Relaxed structures: Cs3RbK2Sb2

Films of Cs3RbK2Sb2 with (11-20) faces were cut to different thicknesses. Each has the bulk's composition, and bare surfaces. The in-plane lattice was held at the bulk's, and all atoms relaxed.

The (11-20) surface of Cs3RbK2Sb2 (P3m1), 6.1 Å film, relaxed in PBEsol:
16
Lattice="11.6645 0 0 0 10.6469 0 0 0 16.0735" pbc="T T F"
K 7.758 7.997 6.152
K 1.82 9.768 6.177
Cs 11.584 5.287 6.258
Cs 5.755 1.771 6.36
Cs 4.05 5.304 6.445
Rb 9.907 1.824 6.685
Sb 1.951 2.247 7.364
Sb 7.843 4.841 7.353
Sb 1.951 7.57 8.709
Sb 7.843 10.164 8.721
Rb 9.907 7.148 9.389
Cs 4.05 10.627 9.628
Cs 5.755 7.094 9.714
Cs 11.584 10.61 9.815
K 7.758 2.673 9.921
K 1.82 4.444 9.897

The (11-20) surface of Cs3RbK2Sb2 (P3m1), 6.1 Å film, relaxed in r2SCAN:
16
Lattice="11.8944 0 0 0 10.797 0 0 0 16.0735" pbc="T T F"
K 7.9 8.099 6.149
Cs 11.816 5.35 6.208
K 1.835 9.916 6.178
Cs 5.876 1.799 6.323
Cs 4.132 5.37 6.426
Rb 10.113 1.869 6.701
Sb 8.009 4.914 7.349
Sb 1.986 2.272 7.361
Sb 1.986 7.67 8.712
Sb 8.009 10.313 8.724
Rb 10.113 7.267 9.372
Cs 4.132 10.768 9.648
Cs 5.876 7.198 9.751
K 7.9 2.701 9.924
K 1.835 4.518 9.896
Cs 11.816 10.748 9.865

The (11-20) surface of Cs3RbK2Sb2 (P3m1), 9.2 Å film, relaxed in PBEsol:
24
Lattice="11.6645 0 0 0 10.6469 0 0 0 19.147" pbc="T T F"
Cs 5.688 1.73 6.047
Cs 11.523 5.368 6.007
Cs 4.068 5.347 6.147
Rb 9.93 1.858 6.339
Sb 1.945 2.173 6.609
K 7.883 8.314 6.601
K 1.901 9.427 6.562
Sb 7.817 4.911 6.652
Cs 11.621 0.244 9.574
Cs 3.967 0.306 9.574
K 7.718 3.089 9.574
K 1.857 3.981 9.574
Rb 9.828 6.727 9.574
Cs 5.778 6.807 9.574
Sb 1.903 7.48 9.574
Sb 7.822 10.227 9.574
Sb 1.945 2.173 12.538
Sb 7.817 4.911 12.495
K 7.883 8.314 12.546
K 1.901 9.427 12.585
Rb 9.93 1.858 12.808
Cs 4.068 5.347 13
Cs 5.688 1.73 13.1
Cs 11.523 5.368 13.14

The (11-20) surface of Cs3RbK2Sb2 (P3m1), 12.3 Å film, relaxed in PBEsol:
32
Lattice="11.6645 0 0 0 10.6469 0 0 0 22.2206" pbc="T T F"
Cs 11.574 5.245 6.13
Cs 5.76 1.813 6.291
K 7.74 8.342 6.295
Cs 3.989 5.309 6.376
K 1.787 9.387 6.363
Rb 9.839 1.83 6.584
Sb 1.926 2.059 6.8
Sb 7.827 5.017 6.855
Sb 1.932 7.301 9.236
Sb 7.824 10.412 9.171
Rb 9.855 7.085 9.312
Cs 3.944 0.059 9.499
Cs 5.852 6.968 9.604
Cs 11.659 0.146 9.684
K 1.927 3.77 9.717
K 7.903 3.333 9.804
K 7.903 8.656 12.417
Cs 11.659 5.469 12.536
K 1.927 9.093 12.503
Cs 5.852 1.644 12.617
Cs 3.944 5.382 12.722
Rb 9.855 1.762 12.909
Sb 1.932 1.977 12.985
Sb 7.824 5.089 13.05
Sb 1.926 7.382 15.42
Sb 7.827 10.341 15.365
Rb 9.839 7.153 15.636
Cs 3.989 10.632 15.845
K 7.74 3.019 15.925
K 1.787 4.064 15.857
Cs 5.76 7.137 15.929
Cs 11.574 10.568 16.09

The (11-20) surface of Cs3RbK2Sb2 (P3m1), 12.3 Å film, relaxed in r2SCAN:
32
Lattice="11.8944 0 0 0 10.797 0 0 0 22.2206" pbc="T T F"
Cs 11.807 5.319 6.05
Cs 5.884 1.842 6.213
Cs 4.067 5.378 6.301
K 7.918 8.467 6.291
K 1.813 9.521 6.337
Rb 10.037 1.888 6.567
Sb 1.963 2.075 6.745
Sb 7.99 5.104 6.811
Sb 1.959 7.389 9.222
Sb 7.992 10.574 9.18
Rb 10.034 7.16 9.335
Cs 4.014 0.062 9.494
Cs 5.97 7.064 9.6
Cs 0.003 0.135 9.68
K 1.953 3.817 9.692
K 8.034 3.383 9.785
K 8.034 8.782 12.436
Cs 0.003 5.534 12.54
K 1.953 9.215 12.529
Cs 5.97 1.666 12.62
Cs 4.014 5.46 12.726
Rb 10.034 1.762 12.885
Sb 1.959 1.99 12.998
Sb 7.992 5.175 13.04
Sb 7.99 10.503 15.41
Sb 1.963 7.473 15.475
Rb 10.037 7.287 15.653
K 7.918 3.069 15.929
K 1.813 4.122 15.884
Cs 4.067 10.776 15.92
Cs 5.884 7.241 16.008
Cs 11.807 10.718 16.171

The (11-20) surface of Cs3RbK2Sb2 (P3m1), 15.4 Å film, relaxed in PBEsol:
40
Lattice="11.6645 0 0 0 10.6469 0 0 0 25.2941" pbc="T T F"
Cs 11.399 5.092 5.612
Cs 5.631 1.931 5.86
K 7.767 8.423 6.468
K 1.729 9.329 6.456
Sb 1.881 2.048 6.63
Cs 3.911 5.396 6.56
Sb 7.782 5.043 6.691
Rb 9.79 1.801 6.806
Cs 3.972 0.2 9.411
Rb 9.876 6.844 9.363
Sb 2.011 7.295 9.441
Sb 7.897 10.447 9.433
K 7.627 3.352 9.632
K 1.716 3.763 9.567
Cs 0.088 0.008 9.742
Cs 5.947 7.074 9.705
Cs 5.944 1.493 12.647
Sb 2.017 1.904 12.647
Rb 9.877 1.958 12.647
Cs 3.993 5.22 12.647
Sb 7.926 5.194 12.647
Cs 0.105 5.593 12.647
K 8.197 8.747 12.647
K 2.24 8.987 12.647
Cs 0.088 0.008 15.552
Cs 5.947 7.074 15.589
K 7.627 3.352 15.662
K 1.716 3.763 15.728
Cs 3.972 0.2 15.883
Rb 9.876 6.844 15.931
Sb 2.011 7.295 15.853
Sb 7.897 10.447 15.861
Rb 9.79 1.801 18.489
Sb 7.782 5.043 18.603
Sb 1.881 2.048 18.664
Cs 3.911 5.396 18.734
K 7.767 8.423 18.826
K 1.729 9.329 18.838
Cs 5.631 1.931 19.434
Cs 11.399 5.092 19.682

The (11-20) surface of Cs3RbK2Sb2 (P3m1), 15.4 Å film, relaxed in r2SCAN:
40
Lattice="11.8944 0 0 0 10.797 0 0 0 25.2941" pbc="T T F"
Cs 11.649 5.184 5.559
Cs 5.764 1.941 5.809
Cs 3.996 5.461 6.429
K 7.957 8.543 6.423
K 1.768 9.461 6.399
Sb 1.917 2.059 6.556
Sb 7.948 5.132 6.632
Rb 9.991 1.864 6.729
Cs 4.04 0.186 9.395
Rb 10.049 6.944 9.369
Sb 2.029 7.381 9.387
Sb 8.053 10.61 9.394
K 1.774 3.809 9.518
K 7.795 3.405 9.597
Cs 6.052 7.167 9.649
Cs 0.08 0.02 9.683
Cs 6.064 1.545 12.647
Sb 2.04 1.927 12.647
Rb 10.052 1.953 12.647
Cs 4.057 5.316 12.647
Sb 8.087 5.269 12.647
Cs 0.11 5.621 12.647
K 8.309 8.874 12.647
K 2.21 9.103 12.647
Cs 0.08 0.02 15.611
Cs 6.052 7.167 15.645
K 7.795 3.405 15.697
K 1.774 3.809 15.776
Cs 4.04 0.186 15.9
Rb 10.049 6.944 15.925
Sb 2.029 7.381 15.907
Sb 8.053 10.61 15.9
Rb 9.991 1.864 18.565
Sb 1.917 2.059 18.738
Sb 7.948 5.132 18.662
Cs 3.996 5.461 18.865
K 7.957 8.543 18.871
K 1.768 9.461 18.896
Cs 5.764 1.941 19.485
Cs 11.649 5.184 19.735
